Relaxed structures: WC

In WC, one W atom in 18 was replaced by Sc or Fe. All runs used one cell of 36 atoms, in which the atoms and the lattice relaxed.

Sc substituting for W in WC (P-6m2), 1 in 18, relaxed in r2SCAN (our DFT code):
{"group": "R3m", "cell": {"a": 8.777, "c": 17.013}, "sites": [["C", "9b", 0.219, 0.438, 0.7533], ["C", "9b", 0.2192, 0.4383, 0.5799], ["C", "9b", 0.2216, 0.1108, 0.4162], ["C", "9b", 0.2216, 0.4433, 0.4165], ["C", "9b", 0.222, 0.444, 0.917], ["C", "9b", 0.2222, 0.4443, 0.2505], ["Sc", "3a", 0, 0, 0], ["W", "3a", 0, 0, 0.1659], ["W", "3a", 0, 0, 0.3332], ["W", "3a", 0, 0, 0.5001], ["W", "3a", 0, 0, 0.6668], ["W", "3a", 0, 0, 0.8338], ["W", "18c", 0.001, 0.3333, 0.5], ["W", "18c", 0.0015, 0.3343, 0.3334]]}

Sc substituting for W in WC (P-6m2), 1 in 18, relaxed in PBEsol (our DFT code):
{"group": "R3m", "cell": {"a": 8.732, "c": 16.961}, "sites": [["C", "9b", 0.2191, 0.4381, 0.753], ["C", "9b", 0.2192, 0.4384, 0.5802], ["C", "9b", 0.2217, 0.1108, 0.4162], ["C", "9b", 0.2218, 0.4436, 0.4166], ["C", "9b", 0.222, 0.444, 0.9169], ["C", "9b", 0.2222, 0.1111, 0.5837], ["Sc", "3a", 0, 0, 0], ["W", "3a", 0, 0, 0.1658], ["W", "3a", 0, 0, 0.3332], ["W", "3a", 0, 0, 0.5001], ["W", "3a", 0, 0, 0.6668], ["W", "3a", 0, 0, 0.8338], ["W", "18c", 0, 0.3343, 0.1667], ["W", "18c", 0.0013, 0.3343, 0.3334]]}

Sc substituting for W in WC (P-6m2), 1 in 18, relaxed in BEEF-vdW (VASP):
{"group": "R3m", "cell": {"a": 8.809, "c": 17.11}, "sites": [["C", "9b", 0.2191, 0.4382, 0.7531], ["C", "9b", 0.2193, 0.4385, 0.58], ["C", "9b", 0.2216, 0.1108, 0.4162], ["C", "9b", 0.2217, 0.4434, 0.4165], ["C", "9b", 0.222, 0.444, 0.9169], ["C", "9b", 0.2222, 0.4444, 0.2504], ["Sc", "3a", 0, 0, 0], ["W", "3a", 0, 0, 0.1659], ["W", "3a", 0, 0, 0.3332], ["W", "3a", 0, 0, 0.5001], ["W", "3a", 0, 0, 0.6668], ["W", "3a", 0, 0, 0.8338], ["W", "18c", 0.001, 0.3333, 0.5], ["W", "18c", 0.0014, 0.3343, 0.3334]]}

Sc substituting for W in WC (P-6m2), 1 in 18, relaxed in HSE06 (our DFT code):
{"group": "R3m", "cell": {"a": 8.738, "c": 16.956}, "sites": [["C", "9b", 0.2191, 0.4382, 0.7534], ["C", "9b", 0.2193, 0.4385, 0.5797], ["C", "9b", 0.2214, 0.4427, 0.4164], ["C", "9b", 0.2216, 0.1108, 0.4163], ["C", "9b", 0.2219, 0.4438, 0.2506], ["C", "9b", 0.222, 0.444, 0.9169], ["Sc", "3a", 0, 0, 0.9999], ["W", "3a", 0, 0, 0.1658], ["W", "3a", 0, 0, 0.3332], ["W", "3a", 0, 0, 0.5001], ["W", "3a", 0, 0, 0.6668], ["W", "3a", 0, 0, 0.8337], ["W", "18c", 0, 0.3343, 0.1667], ["W", "18c", 0.0014, 0.3346, 0.3334]]}

Fe substituting for W in WC (P-6m2), 1 in 18, relaxed in r2SCAN (our DFT code):
{"group": "R3m", "cell": {"a": 8.712, "c": 16.919}, "sites": [["C", "9b", 0.221, 0.1105, 0.9182], ["C", "9b", 0.2213, 0.1106, 0.2497], ["C", "9b", 0.2214, 0.1107, 0.0818], ["C", "9b", 0.2216, 0.4432, 0.2505], ["C", "9b", 0.2221, 0.4443, 0.4169], ["C", "9b", 0.2222, 0.4444, 0.0831], ["Fe", "3a", 0, 0, 0], ["W", "3a", 0, 0, 0.165], ["W", "3a", 0, 0, 0.3331], ["W", "3a", 0, 0, 0.5003], ["W", "3a", 0, 0, 0.6669], ["W", "3a", 0, 0, 0.8347], ["W", "18c", 0.0011, 0.334, 0.8333], ["W", "18c", 0.0022, 0.3347, 0.6666]]}

Fe substituting for W in WC (P-6m2), 1 in 18, relaxed in PBEsol (our DFT code):
{"group": "R3m", "cell": {"a": 8.67, "c": 16.872}, "sites": [["C", "9b", 0.2205, 0.1102, 0.9182], ["C", "9b", 0.221, 0.1105, 0.0818], ["C", "9b", 0.2212, 0.1106, 0.2498], ["C", "9b", 0.2216, 0.4432, 0.2505], ["C", "9b", 0.2221, 0.4442, 0.4168], ["C", "9b", 0.2222, 0.1111, 0.4165], ["Fe", "3a", 0, 0, 0], ["W", "3a", 0, 0, 0.1651], ["W", "3a", 0, 0, 0.3331], ["W", "3a", 0, 0, 0.5003], ["W", "3a", 0, 0, 0.6669], ["W", "3a", 0, 0, 0.8346], ["W", "18c", 0.0011, 0.334, 0.8333], ["W", "18c", 0.0022, 0.3349, 0.6666]]}

Fe substituting for W in WC (P-6m2), 1 in 18, relaxed in BEEF-vdW (VASP):
{"group": "R3m", "cell": {"a": 8.747, "c": 17.019}, "sites": [["C", "9b", 0.2212, 0.1106, 0.2497], ["C", "9b", 0.2215, 0.1107, 0.9179], ["C", "9b", 0.2216, 0.4433, 0.2506], ["C", "9b", 0.222, 0.111, 0.082], ["C", "9b", 0.2221, 0.4443, 0.4169], ["C", "9b", 0.2222, 0.1111, 0.4165], ["Fe", "3a", 0, 0, 0], ["W", "3a", 0, 0, 0.1651], ["W", "3a", 0, 0, 0.3331], ["W", "3a", 0, 0, 0.5003], ["W", "3a", 0, 0, 0.6669], ["W", "3a", 0, 0, 0.8347], ["W", "18c", 0.001, 0.334, 0.8333], ["W", "18c", 0.0023, 0.3348, 0.6666]]}

Fe substituting for W in WC (P-6m2), 1 in 18, relaxed in HSE06 (our DFT code):
{"group": "R3m", "cell": {"a": 8.672, "c": 16.847}, "sites": [["C", "9b", 0.2203, 0.1101, 0.9184], ["C", "9b", 0.2208, 0.1104, 0.0816], ["C", "9b", 0.2211, 0.1106, 0.2497], ["C", "9b", 0.2215, 0.443, 0.2505], ["C", "9b", 0.2221, 0.4442, 0.4169], ["C", "9b", 0.2222, 0.4444, 0.0831], ["Fe", "3a", 0, 0, 0], ["W", "3a", 0, 0, 0.1649], ["W", "3a", 0, 0, 0.3331], ["W", "3a", 0, 0, 0.5004], ["W", "3a", 0, 0, 0.6669], ["W", "3a", 0, 0, 0.8347], ["W", "18c", 0.0011, 0.3341, 0.8333], ["W", "18c", 0.0023, 0.3349, 0.6666]]}
